Relaxed structures: Au6AgIn2

The outermost plane of In on both faces of a (100) film of Au6AgIn2 was replaced by Cu, Cd or Sn. The film has 18 atoms in its cell. They relaxed, at the in-plane lattice that an earlier step gave it.

A (100) film of Au6AgIn2, about 9 Å thick, relaxed in PBEsol:
18
Lattice="8.8767 0 0 0 4.0511 0 0 0 20.4583" pbc="T T F"
In 2.884 0 6.423
Au 5.88 0 6.739
Au 0 0 6.781
Au 1.541 2.026 7.912
Ag 4.391 2.026 7.899
Au 7.387 2.026 7.941
Au 2.983 0 9.491
Au 0.03 0 9.624
In 5.971 0 9.554
Au 4.469 2.026 10.834
In 1.533 2.026 10.904
Au 7.421 2.026 10.967
Au 2.949 0 12.517
Au 5.98 0 12.547
Ag 8.829 0 12.559
Au 1.441 2.026 13.719
Au 4.439 2.026 13.677
In 7.322 2.026 14.035

A (100) film of Au6AgIn2, about 9 Å thick, relaxed in r2SCAN:
18
Lattice="8.8767 0 0 0 4.0511 0 0 0 20.4583" pbc="T T F"
In 2.857 0 6.276
Au 5.847 0 6.653
Au 8.856 0 6.679
Au 1.557 2.026 7.818
Ag 4.379 2.026 7.862
Au 7.374 2.026 7.901
Au 3.011 0 9.467
In 5.996 0 9.534
Au 0.068 0 9.588
In 1.558 2.026 10.924
Au 4.506 2.026 10.87
Au 7.449 2.026 10.991
Au 2.936 0 12.558
Au 5.996 0 12.64
Ag 8.818 0 12.596
Au 1.408 2.026 13.805
Au 4.418 2.026 13.779
In 7.295 2.026 14.182

A (100) film of Au6AgIn2, about 9 Å thick, with Cu for the outermost In, relaxed in PBEsol:
18
Lattice="8.8767 0 0 0 4.0511 0 0 0 20.6112" pbc="T T F"
Au 0.022 0 6.886
Au 5.904 0 6.882
Cu 2.83 0 6.982
Ag 4.319 2.026 7.798
Au 1.53 2.026 7.964
Au 7.436 2.026 8.064
Au 3.002 0 9.551
In 5.976 0 9.628
Au 0.05 0 9.747
Au 4.488 2.026 10.864
In 1.537 2.026 10.983
Au 7.44 2.026 11.06
Au 2.998 0 12.547
Au 5.968 0 12.647
Ag 8.758 0 12.813
Cu 7.268 2.026 13.629
Au 1.465 2.026 13.729
Au 4.46 2.026 13.725

A (100) film of Au6AgIn2, about 9 Å thick, with Cu for the outermost In, relaxed in r2SCAN:
18
Lattice="8.8767 0 0 0 4.0511 0 0 0 20.6112" pbc="T T F"
Au 0.013 0 6.81
Au 5.915 0 6.807
Cu 2.806 0 6.904
Ag 4.31 2.026 7.682
Au 1.527 2.026 7.899
Au 7.437 2.026 8.046
Au 3.01 0 9.501
In 5.989 0 9.604
Au 0.061 0 9.761
Au 4.5 2.026 10.851
In 1.551 2.026 11.007
Au 7.449 2.026 11.111
Au 2.999 0 12.565
Au 5.965 0 12.712
Ag 8.749 0 12.93
Cu 7.244 2.026 13.707
Au 1.476 2.026 13.804
Au 4.451 2.026 13.801

A (100) film of Au6AgIn2, about 9 Å thick, with Cd for the outermost In, relaxed in PBEsol:
18
Lattice="8.8767 0 0 0 4.0511 0 0 0 20.6112" pbc="T T F"
Cd 2.915 0 6.566
Au 5.905 0 6.815
Au 0.004 0 6.893
Ag 4.385 2.026 7.896
Au 1.518 2.026 7.995
Au 7.402 2.026 8.04
Au 2.963 0 9.518
In 5.97 0 9.628
Au 0.006 0 9.773
Au 4.444 2.026 10.838
In 1.532 2.026 10.983
Au 7.401 2.026 11.094
Au 2.964 0 12.571
Au 5.957 0 12.617
Ag 8.824 0 12.715
Au 4.442 2.026 13.718
Au 1.467 2.026 13.797
Cd 7.354 2.026 14.045

A (100) film of Au6AgIn2, about 9 Å thick, with Cd for the outermost In, relaxed in r2SCAN:
18
Lattice="8.8767 0 0 0 4.0511 0 0 0 20.6112" pbc="T T F"
Cd 2.906 0 6.47
Au 5.864 0 6.715
Au 0.002 0 6.795
Ag 4.375 2.026 7.85
Au 1.52 2.026 7.931
Au 7.383 2.026 7.957
Au 2.98 0 9.501
In 6.004 0 9.598
Au 0.035 0 9.763
Au 4.473 2.026 10.849
In 1.566 2.026 11.013
Au 7.419 2.026 11.11
Au 2.945 0 12.654
Au 5.958 0 12.681
Ag 8.813 0 12.761
Au 4.44 2.026 13.816
Au 1.425 2.026 13.896
Cd 7.345 2.026 14.141

A (100) film of Au6AgIn2, about 9 Å thick, with Sn for the outermost In, relaxed in PBEsol:
18
Lattice="8.8767 0 0 0 4.0511 0 0 0 20.6112" pbc="T T F"
Sn 2.818 0 6.529
Au 8.78 0 6.819
Au 5.904 0 6.865
Au 1.508 2.026 7.942
Ag 4.385 2.026 7.962
Au 7.387 2.026 8.13
Au 3.056 0 9.533
Au 0.105 0 9.646
In 6.003 0 9.675
In 1.564 2.026 10.936
Au 4.544 2.026 10.965
Au 7.495 2.026 11.078
Au 2.949 0 12.481
Ag 8.823 0 12.649
Au 5.946 0 12.669
Au 1.465 2.026 13.746
Au 4.341 2.026 13.792
Sn 7.256 2.026 14.082
